Relaxed structures: Na2Mg5Sn3

Biaxial strain was applied to Na2Mg5Sn3 in the (001) plane. Positive strain is tensile. Indices refer to the conventional cell of the ordered crystal (I4/mmm). The atoms and the rest of the lattice relaxed, so that the only stress is the imposed one.

Na2Mg5Sn3 (I4/mmm), +0.75% biaxial strain in the (001) plane, relaxed in PBEsol (VASP):
{"group": "I4/mmm", "cell": {"a": 4.692, "c": 23.265}, "sites": [["Mg", "2b", 0, 0, 0.5], ["Mg", "8g", 0, 0.5, 0.0882], ["Na", "4e", 0, 0, 0.203], ["Sn", "2a", 0, 0, 0], ["Sn", "4e", 0, 0, 0.3411]]}

Na2Mg5Sn3 (I4/mmm), +1.5% biaxial strain in the (001) plane, relaxed in PBEsol (VASP):
{"group": "I4/mmm", "cell": {"a": 4.727, "c": 23.037}, "sites": [["Mg", "2b", 0, 0, 0.5], ["Mg", "8g", 0, 0.5, 0.088], ["Na", "4e", 0, 0, 0.2027], ["Sn", "2a", 0, 0, 0], ["Sn", "4e", 0, 0, 0.342]]}

Na2Mg5Sn3 (I4/mmm), +2.25% biaxial strain in the (001) plane, relaxed in PBEsol (VASP):
{"group": "I4/mmm", "cell": {"a": 4.762, "c": 22.817}, "sites": [["Mg", "2b", 0, 0, 0.5], ["Mg", "8g", 0, 0.5, 0.0877], ["Na", "4e", 0, 0, 0.2024], ["Sn", "2a", 0, 0, 0], ["Sn", "4e", 0, 0, 0.3429]]}

Na2Mg5Sn3 (I4/mmm), +2.25% biaxial strain in the (001) plane, other dimensions held, relaxed in PBEsol (VASP):
{"group": "I4/mmm", "cell": {"a": 4.762, "c": 23.491}, "sites": [["Mg", "2b", 0, 0, 0.5], ["Mg", "8g", 0, 0.5, 0.0874], ["Na", "4e", 0, 0, 0.2028], ["Sn", "2a", 0, 0, 0], ["Sn", "4e", 0, 0, 0.3436]]}
